Relaxed structures: FeGa3

Films of FeGa3 with (100) faces were cut to different thicknesses. Each has the bulk's composition, and bare surfaces. The in-plane lattice was held at the bulk's, and all atoms relaxed.

The (100) surface of FeGa3 (P42/mnm), 6.2 Å film, relaxed in PBEsol (GPAW) (doubtful):
16
Lattice="6.2025 0 0 0 6.4801 0 0 0 18.0129" pbc="T T F"
Ga 0.816 1.327 6.606
Ga 0.816 5.153 6.606
Fe 5.478 3.24 6.853
Ga 3.366 0 7.218
Ga 3.098 3.24 7.152
Fe 0.93 3.24 8.273
Ga 5.153 1.704 8.63
Ga 5.153 4.776 8.63
Ga 2.052 1.536 9.383
Ga 2.052 4.944 9.383
Fe 4.032 0 9.74
Ga 0.265 3.24 10.795
Ga 6.2 0 10.861
Fe 2.377 0 11.16
Ga 3.917 1.913 11.407
Ga 3.917 4.567 11.407

The (100) surface of FeGa3 (P42/mnm), 9.3 Å film, relaxed in PBEsol (GPAW) (doubtful):
24
Lattice="6.2025 0 0 0 6.4801 0 0 0 21.1008" pbc="T T F"
Ga 0.928 1.37 6.657
Ga 0.928 5.11 6.657
Fe 5.524 3.24 6.82
Ga 3.105 3.24 7.189
Ga 3.184 0 7.293
Fe 0.924 3.24 8.376
Ga 5.123 1.637 8.462
Ga 5.123 4.843 8.462
Ga 2.158 1.553 9.519
Ga 2.158 4.928 9.519
Fe 4.042 0 9.647
Ga 0 0 10.55
Ga 0 3.24 10.55
Fe 2.161 0 11.454
Ga 4.045 1.553 11.582
Ga 4.045 4.928 11.582
Ga 1.08 1.637 12.638
Ga 1.08 4.843 12.638
Fe 5.278 3.24 12.724
Ga 3.019 0 13.808
Ga 3.098 3.24 13.912
Fe 0.678 3.24 14.281
Ga 5.274 1.37 14.444
Ga 5.274 5.11 14.444

The (100) surface of FeGa3 (P42/mnm), 12.4 Å film, relaxed in PBEsol (GPAW) (doubtful):
32
Lattice="6.2025 0 0 0 6.4801 0 0 0 24.1886" pbc="T T F"
Ga 0.904 1.347 6.682
Ga 0.904 5.133 6.682
Fe 5.501 3.24 6.815
Ga 3.1 3.24 7.194
Ga 3.218 0 7.268
Fe 0.93 3.24 8.354
Ga 5.112 1.662 8.485
Ga 5.112 4.818 8.485
Ga 2.135 1.518 9.51
Ga 2.135 4.962 9.51
Fe 4.038 0 9.641
Ga 6.197 0 10.563
Ga 0.109 3.24 10.567
Fe 2.126 0 11.52
Ga 4.049 1.571 11.5
Ga 4.049 4.909 11.5
Ga 0.948 1.669 12.688
Fe 5.227 3.24 12.668
Ga 0.948 4.811 12.688
Ga 3.21 0 13.622
Ga 3.096 3.24 13.626
Fe 0.936 3.24 14.547
Ga 5.237 1.722 14.678
Ga 5.237 4.758 14.678
Ga 2.011 1.578 15.703
Ga 2.011 4.902 15.703
Fe 4.032 0 15.835
Ga 0.116 3.24 16.92
Ga 6.201 0 16.994
Fe 2.4 0 17.374
Ga 4.005 1.893 17.506
Ga 4.005 4.587 17.506

The (100) surface of FeGa3 (P42/mnm), 15.4 Å film, relaxed in PBEsol (GPAW) (doubtful):
40
Lattice="6.2025 0 0 0 6.4801 0 0 0 27.2765" pbc="T T F"
Ga 0.893 1.342 6.685
Ga 0.893 5.138 6.685
Fe 5.49 3.24 6.811
Ga 3.094 3.24 7.189
Ga 3.217 0 7.26
Fe 0.928 3.24 8.345
Ga 5.103 1.664 8.484
Ga 5.103 4.816 8.484
Ga 2.131 1.516 9.502
Ga 2.131 4.964 9.502
Fe 4.033 0 9.64
Ga 6.19 0 10.561
Ga 0.117 3.24 10.557
Fe 2.115 0 11.507
Ga 4.044 1.56 11.509
Ga 4.044 4.92 11.509
Ga 0.97 1.692 12.691
Fe 5.243 3.24 12.656
Ga 0.97 4.788 12.691
Ga 3.101 0 13.638
Ga 3.101 3.24 13.638
Ga 5.232 1.692 14.586
Fe 0.959 3.24 14.62
Ga 5.232 4.788 14.586
Fe 4.087 0 15.77
Ga 2.158 1.56 15.768
Ga 2.158 4.92 15.768
Ga 0.013 0 16.715
Ga 6.086 3.24 16.719
Fe 2.17 0 17.636
Ga 4.071 1.516 17.775
Ga 4.071 4.964 17.775
Ga 1.1 1.664 18.792
Ga 1.1 4.816 18.792
Fe 5.275 3.24 18.932
Ga 2.986 0 20.016
Ga 3.109 3.24 20.088
Fe 0.713 3.24 20.466
Ga 5.31 1.342 20.591
Ga 5.31 5.138 20.591
